Relaxed structures: Cu6TaNbTe8

One point defect at a time was put into Cu6TaNbTe8: Cu vacancy (site 1 of 3); Ta-on-Cu antisite (site 2 of 3). The perfect cell has 32 atoms. Its lattice was held, and the atoms relaxed.

A neutral Cu vacancy (site 1 of 3) in Cu6TaNbTe8 (P-42m), 32-atom cell, relaxed in PBEsol (VASP):
{"group": "F222", "cell": {"a": 11.724, "b": 11.724, "c": 23.444}, "sites": [["Cu", "4b", 0, 0, 0.5], ["Cu", "4c", 0.25, 0.25, 0.25], ["Cu", "4d", 0.25, 0.25, 0.75], ["Cu", "8g", 0, 0, 0.2499], ["Cu", "8h", 0.25, 0.25, 0.502], ["Cu", "16k", 0.2496, 0.0007, 0.6246], ["Nb", "8e", 0.2497, 0, 0.5], ["Ta", "8i", 0.25, 0.0002, 0.75], ["Te", "16k", 0.1183, 0.1261, 0.9362], ["Te", "16k", 0.1194, 0.1308, 0.6849], ["Te", "16k", 0.1195, 0.1316, 0.435], ["Te", "16k", 0.12, 0.1304, 0.1846]]}

A neutral Ta-on-Cu antisite (site 2 of 3) in Cu6TaNbTe8 (P-42m), 32-atom cell, spin-polarized, relaxed in PBEsol (VASP):
32
Lattice="-5.8618 5.8618 0 -5.8618 -5.8618 0 5.8618 0 11.7219" pbc="T T T"
Nb -5.862 0 0.017
Te -4.327 -1.535 1.531
Te -7.397 1.535 1.531
Te -1.596 1.596 1.494
Te -4.265 4.265 1.494
Cu -5.862 0 2.937
Ta 0 0 2.933
Te -7.399 -1.537 4.331
Te -4.324 1.537 4.331
Te -4.261 -4.261 4.369
Te -1.6 -1.6 4.369
Ta -5.862 0 5.846
Cu -2.935 0.026 5.89
Ta 0 0 5.889
Cu -5.836 2.927 5.89
Cu -0.026 2.935 5.89
Cu -2.927 5.836 5.89
Te -1.531 -4.331 7.386
Te -4.331 -1.531 7.386
Te 1.538 -1.538 7.423
Te -1.538 1.538 7.423
Cu -5.862 0 8.757
Cu 0 0 8.815
Te -1.528 -1.528 10.198
Te -4.324 1.538 10.158
Te 1.528 1.528 10.198
Te -1.538 4.324 10.158
Cu 0.028 -2.925 11.694
Nb -5.862 0 11.685
Cu -2.925 0.028 11.694
Cu 2.925 -0.028 11.694
Cu -0.028 2.925 11.694
